Cubic MgZrIrRh from first principles

This crystal was built from MgTiIrRh (F-43m) by replacing Ti by Zr.

How was it computed?
Structure relaxed by r2SCAN in our DFT code. Relaxed separately: the hybrid HSE06 (our DFT code).

Computing times, on virtual CPUs of a shared AMD EPYC server
Method | k-points | One run
r2SCAN (our DFT code) | 11×11×11 | 33 s on 1 CPU
TPSS (Quantum ESPRESSO) | 11×11×11 | not given
HSE06 (our DFT code) | 9×9×9 | 38 s on 4 CPUs
One run is the wall time to compute the 4-atom cell from scratch, at fixed geometry with those k-points, plus any analysis of its bands, orbitals and charges, which differs between methods.

The plasma energy is the unscreened one, from the bands' slopes on the Fermi surface, which was sampled on a fine grid of its own, and not on the k-mesh. It is not the plasmon's energy, which is shifted by transitions between bands. Among metals that have been measured, Drude fits to optical data mostly come within 10% of such values for simple and noble metals. They are up to about 40% lower for transition metals and their compounds, and lower still for strongly correlated ones. Spin-orbit coupling can matter with Ir: in tests on metals with 5d elements, it lowered the plasma energy by 5% typically and 17% at most. The resistivity is only the part that phonons cause in a perfect, ordered crystal, by the Boltzmann equation with harmonic phonons and no thermal expansion. In tests, half of 74 compounds measured 1.1 to 2 times r2SCAN's value, or 1.2 to 2.1 times PBEsol's, in part from their defects. A quarter measured more, carbides often several times as much, and a few about a third less than was computed. Spin-orbit coupling is left out, and can matter with Ir: in tests with Ta, W, Re, Ir and Pt, leaving it out put the resistivity 4 to 36% low. HSE06 tends to make a metal's bands too wide and its moments too large, so a GGA is often nearer to measurement.

Where are the atoms?
The crystal is cubic (F-43m). Its primitive cell in POSCAR format:
MgZrIrRh
1.0
0 3.1883 3.1883
3.1883 0 3.1883
3.1883 3.1883 0
Mg Zr Rh Ir
1 1 1 1
Direct
0 0 0
0.5 0.5 0.5
0.75 0.75 0.75
0.25 0.25 0.25

What does the calculation predict?
Property | Method and value
Formation energy (eV/atom) | r2SCAN gives −0.855, HSE06 gives −0.977
Volume per atom (Å³) | r2SCAN gives 16.21, HSE06 gives 16.03
Resistivity from phonons at 300 K (mean over directions), in μΩ cm | r2SCAN gives 9.41
Drude plasma energy (mean over directions), in eV | r2SCAN gives 2.60

It has no band gap in r2SCAN. It has none in HSE06 either. Local-orbital rev-vdW-DF2 in the program CP2K has no result, as it failed a test of convergence.

What is known of its stability?
At 0 K, r2SCAN finds no imaginary vibration in a supercell of 256 atoms.